Relaxed structures: Sc2InAlN4

One point defect at a time was put into Sc2InAlN4: N vacancy (next to 3 In and 3 Sc); Al vacancy; N interstitial. The perfect cell has 32 atoms. Its lattice was held, and the atoms relaxed.

A neutral N vacancy (next to 3 In and 3 Sc) in Sc2InAlN4 (R-3m), 32-atom cell, relaxed in PBEsol (VASP):
{"group": "R3m", "cell": {"a": 6.289, "c": 30.364}, "sites": [["Al", "3a", 0, 0, 0.0006], ["Al", "9b", 0.1682, 0.3365, 0.3327], ["In", "3a", 0, 0, 0.5009], ["In", "9b", 0.1696, 0.3392, 0.8331], ["N", "3a", 0, 0, 0.3701], ["N", "3a", 0, 0, 0.6307], ["N", "3a", 0, 0, 0.8777], ["N", "9b", 0.0003, 0.5002, 0.6304], ["N", "9b", 0.0028, 0.5014, 0.1208], ["N", "9b", 0.1667, 0.3334, 0.2128], ["N", "9b", 0.1675, 0.3351, 0.7043], ["Sc", "3a", 0, 0, 0.2548], ["Sc", "3a", 0, 0, 0.746], ["Sc", "9b", 0.1675, 0.335, 0.587], ["Sc", "9b", 0.1718, 0.3437, 0.0783]]}

A neutral Al vacancy in Sc2InAlN4 (R-3m), 32-atom cell, spin-polarized, relaxed in PBEsol (VASP):
{"group": "R-3m", "cell": {"a": 6.289, "c": 30.364}, "sites": [["Al", "9e", 0, 0.5, 0], ["In", "3b", 0, 0, 0.5], ["In", "9d", 0, 0.5, 0.5], ["N", "6c", 0, 0, 0.1199], ["N", "6c", 0, 0, 0.3703], ["N", "18h", 0.0035, 0.5018, 0.1212], ["N", "18h", 0.0226, 0.5113, 0.3718], ["Sc", "6c", 0, 0, 0.2514], ["Sc", "18h", 0.0071, 0.5035, 0.7427]]}

A neutral N interstitial in Sc2InAlN4 (R-3m), 32-atom cell, spin-polarized, relaxed in PBEsol (VASP):
33
Lattice="6.2893 0 0 3.1446 -5.4467 0 0 -3.6311 -10.1214" pbc="T T T"
Al 1.572 -6.291 -10.098
Al 3.166 -3.65 -10.054
Al 6.268 -3.65 -10.054
Al 4.717 -6.089 -9.872
N 3.155 -7.201 -8.947
N 6.279 -7.201 -8.947
N 1.572 -4.52 -8.888
N 4.717 -4.446 -8.918
Sc 4.717 -8.123 -7.691
Sc 7.862 -8.108 -7.666
Sc 3.113 -5.398 -7.611
Sc 6.321 -5.398 -7.611
N 4.717 -6.319 -6.404
N 7.862 -6.315 -6.423
N 3.146 -3.589 -6.424
N 6.288 -3.589 -6.424
In 3.141 -7.238 -5.053
In 6.293 -7.238 -5.053
In 1.572 -4.518 -5.042
In 4.717 -4.512 -5.047
N 3.135 -5.441 -3.67
N 6.299 -5.441 -3.67
N 1.572 -2.739 -3.684
N 4.717 -2.693 -3.73
Sc 3.129 -3.651 -2.46
Sc 6.305 -3.651 -2.46
Sc 1.572 -0.987 -2.477
Sc 4.717 -0.939 -2.364
N 4.717 -4.869 -1.087
N 7.862 -4.502 -1.084
N 4.717 -3.542 -1.144
N 3.086 -1.691 -1.063
N 6.347 -1.691 -1.063
